Relaxed structures: Hf2CoN

A uniaxial stress strained Hf2CoN along [010]. Positive strain is tensile. Indices refer to the conventional cell of the ordered crystal (Cmcm). The atoms and the rest of the lattice relaxed, so that the only stress is the imposed one.

Hf2CoN (Cmcm), relaxed in TM (VASP):
{"group": "Cmcm", "cell": {"a": 3.108, "b": 15.753, "c": 4.443}, "sites": [["Co", "4c", 0, 0.458, 0.75], ["Hf", "4c", 0, 0.0894, 0.75], ["Hf", "4c", 0, 0.2981, 0.75], ["N", "4c", 0, 0.3017, 0.25]]}

Hf2CoN (Cmcm), relaxed in r2SCAN+rVV10 (our DFT code):
{"group": "Cmcm", "cell": {"a": 3.115, "b": 15.745, "c": 4.455}, "sites": [["Co", "4c", 0, 0.4576, 0.75], ["Hf", "4c", 0, 0.0887, 0.75], ["Hf", "4c", 0, 0.2989, 0.75], ["N", "4c", 0, 0.301, 0.25]]}

Hf2CoN (Cmcm), relaxed in HSEsol (our DFT code):
{"group": "Cmcm", "cell": {"a": 3.09, "b": 15.589, "c": 4.452}, "sites": [["Co", "4c", 0, 0.4573, 0.75], ["Hf", "4c", 0, 0.088, 0.75], ["Hf", "4c", 0, 0.299, 0.75], ["N", "4c", 0, 0.3015, 0.25]]}

Hf2CoN (Cmcm), -0.8% uniaxial strain along [010], relaxed in r2SCAN (our DFT code):
{"group": "Cmcm", "cell": {"a": 3.135, "b": 15.662, "c": 4.477}, "sites": [["Co", "4c", 0, 0.4579, 0.75], ["Hf", "4c", 0, 0.0886, 0.75], ["Hf", "4c", 0, 0.2989, 0.75], ["N", "4c", 0, 0.3008, 0.25]]}

Hf2CoN (Cmcm), -0.8% uniaxial strain along [010], relaxed in PBEsol (our DFT code):
{"group": "Cmcm", "cell": {"a": 3.124, "b": 15.536, "c": 4.45}, "sites": [["Co", "4c", 0, 0.4584, 0.75], ["Hf", "4c", 0, 0.0893, 0.75], ["Hf", "4c", 0, 0.298, 0.75], ["N", "4c", 0, 0.3021, 0.25]]}

Hf2CoN (Cmcm), -0.8% uniaxial strain along [010], relaxed in HSE06 (our DFT code):
{"group": "Cmcm", "cell": {"a": 3.12, "b": 15.636, "c": 4.492}, "sites": [["Co", "4c", 0, 0.4574, 0.75], ["Hf", "4c", 0, 0.0881, 0.75], ["Hf", "4c", 0, 0.2991, 0.75], ["N", "4c", 0, 0.3011, 0.25]]}

Hf2CoN (Cmcm), -0.8% uniaxial strain along [010], relaxed in HSEsol (our DFT code):
{"group": "Cmcm", "cell": {"a": 3.095, "b": 15.465, "c": 4.466}, "sites": [["Co", "4c", 0, 0.4575, 0.75], ["Hf", "4c", 0, 0.0881, 0.75], ["Hf", "4c", 0, 0.2992, 0.75], ["N", "4c", 0, 0.3016, 0.25]]}

Hf2CoN (Cmcm), -1.6% uniaxial strain along [010], relaxed in r2SCAN (our DFT code):
{"group": "Cmcm", "cell": {"a": 3.142, "b": 15.535, "c": 4.49}, "sites": [["Co", "4c", 0, 0.4581, 0.75], ["Hf", "4c", 0, 0.0886, 0.75], ["Hf", "4c", 0, 0.299, 0.75], ["N", "4c", 0, 0.3008, 0.25]]}

Hf2CoN (Cmcm), -1.6% uniaxial strain along [010], relaxed in PBEsol (our DFT code):
{"group": "Cmcm", "cell": {"a": 3.133, "b": 15.41, "c": 4.461}, "sites": [["Co", "4c", 0, 0.4586, 0.75], ["Hf", "4c", 0, 0.0892, 0.75], ["Hf", "4c", 0, 0.2982, 0.75], ["N", "4c", 0, 0.3021, 0.25]]}

Hf2CoN (Cmcm), -1.6% uniaxial strain along [010], relaxed in HSE06 (our DFT code):
{"group": "Cmcm", "cell": {"a": 3.125, "b": 15.51, "c": 4.506}, "sites": [["Co", "4c", 0, 0.4576, 0.75], ["Hf", "4c", 0, 0.0882, 0.75], ["Hf", "4c", 0, 0.2992, 0.75], ["N", "4c", 0, 0.3012, 0.25]]}

Hf2CoN (Cmcm), -1.6% uniaxial strain along [010], relaxed in HSEsol (our DFT code):
{"group": "Cmcm", "cell": {"a": 3.101, "b": 15.341, "c": 4.479}, "sites": [["Co", "4c", 0, 0.4577, 0.75], ["Hf", "4c", 0, 0.0881, 0.75], ["Hf", "4c", 0, 0.2993, 0.75], ["N", "4c", 0, 0.3017, 0.25]]}

Hf2CoN (Cmcm), -2.4% uniaxial strain along [010], relaxed in r2SCAN (our DFT code):
{"group": "Cmcm", "cell": {"a": 3.15, "b": 15.409, "c": 4.502}, "sites": [["Co", "4c", 0, 0.4583, 0.75], ["Hf", "4c", 0, 0.0885, 0.75], ["Hf", "4c", 0, 0.2991, 0.75], ["N", "4c", 0, 0.3009, 0.25]]}

Hf2CoN (Cmcm), -2.4% uniaxial strain along [010], relaxed in PBEsol (our DFT code):
{"group": "Cmcm", "cell": {"a": 3.143, "b": 15.285, "c": 4.471}, "sites": [["Co", "4c", 0, 0.4588, 0.75], ["Hf", "4c", 0, 0.089, 0.75], ["Hf", "4c", 0, 0.2984, 0.75], ["N", "4c", 0, 0.3021, 0.25]]}

Hf2CoN (Cmcm), -2.4% uniaxial strain along [010], relaxed in TM (VASP):
{"group": "Cmcm", "cell": {"a": 3.13, "b": 15.374, "c": 4.478}, "sites": [["Co", "4c", 0, 0.4585, 0.75], ["Hf", "4c", 0, 0.0892, 0.75], ["Hf", "4c", 0, 0.2985, 0.75], ["N", "4c", 0, 0.3019, 0.25]]}

Hf2CoN (Cmcm), -2.4% uniaxial strain along [010], relaxed in r2SCAN+rVV10 (our DFT code):
{"group": "Cmcm", "cell": {"a": 3.137, "b": 15.369, "c": 4.492}, "sites": [["Co", "4c", 0, 0.4583, 0.75], ["Hf", "4c", 0, 0.0885, 0.75], ["Hf", "4c", 0, 0.2992, 0.75], ["N", "4c", 0, 0.3011, 0.25]]}

Hf2CoN (Cmcm), -2.4% uniaxial strain along [010], relaxed in HSE06 (our DFT code):
{"group": "Cmcm", "cell": {"a": 3.131, "b": 15.384, "c": 4.519}, "sites": [["Co", "4c", 0, 0.4578, 0.75], ["Hf", "4c", 0, 0.0882, 0.75], ["Hf", "4c", 0, 0.2993, 0.75], ["N", "4c", 0, 0.3013, 0.25]]}

Hf2CoN (Cmcm), -2.4% uniaxial strain along [010], relaxed in HSEsol (our DFT code):
{"group": "Cmcm", "cell": {"a": 3.107, "b": 15.216, "c": 4.492}, "sites": [["Co", "4c", 0, 0.458, 0.75], ["Hf", "4c", 0, 0.0881, 0.75], ["Hf", "4c", 0, 0.2995, 0.75], ["N", "4c", 0, 0.3018, 0.25]]}

Hf2CoN (Cmcm), -2.4% uniaxial strain along [010], other dimensions held, relaxed in r2SCAN (our DFT code):
{"group": "Cmcm", "cell": {"a": 3.129, "b": 15.409, "c": 4.464}, "sites": [["Co", "4c", 0, 0.4582, 0.75], ["Hf", "4c", 0, 0.0885, 0.75], ["Hf", "4c", 0, 0.2992, 0.75], ["N", "4c", 0, 0.3011, 0.25]]}

Hf2CoN (Cmcm), -2.4% uniaxial strain along [010], other dimensions held, relaxed in PBEsol (our DFT code):
{"group": "Cmcm", "cell": {"a": 3.116, "b": 15.285, "c": 4.439}, "sites": [["Co", "4c", 0, 0.4585, 0.75], ["Hf", "4c", 0, 0.0891, 0.75], ["Hf", "4c", 0, 0.2985, 0.75], ["N", "4c", 0, 0.3023, 0.25]]}

Hf2CoN (Cmcm), -2.4% uniaxial strain along [010], other dimensions held, relaxed in HSE06 (our DFT code):
{"group": "Cmcm", "cell": {"a": 3.115, "b": 15.384, "c": 4.479}, "sites": [["Co", "4c", 0, 0.4577, 0.75], ["Hf", "4c", 0, 0.0882, 0.75], ["Hf", "4c", 0, 0.2994, 0.75], ["N", "4c", 0, 0.3015, 0.25]]}

Hf2CoN (Cmcm), -2.4% uniaxial strain along [010], other dimensions held, relaxed in HSEsol (our DFT code):
{"group": "Cmcm", "cell": {"a": 3.09, "b": 15.216, "c": 4.453}, "sites": [["Co", "4c", 0, 0.4578, 0.75], ["Hf", "4c", 0, 0.0881, 0.75], ["Hf", "4c", 0, 0.2995, 0.75], ["N", "4c", 0, 0.302, 0.25]]}
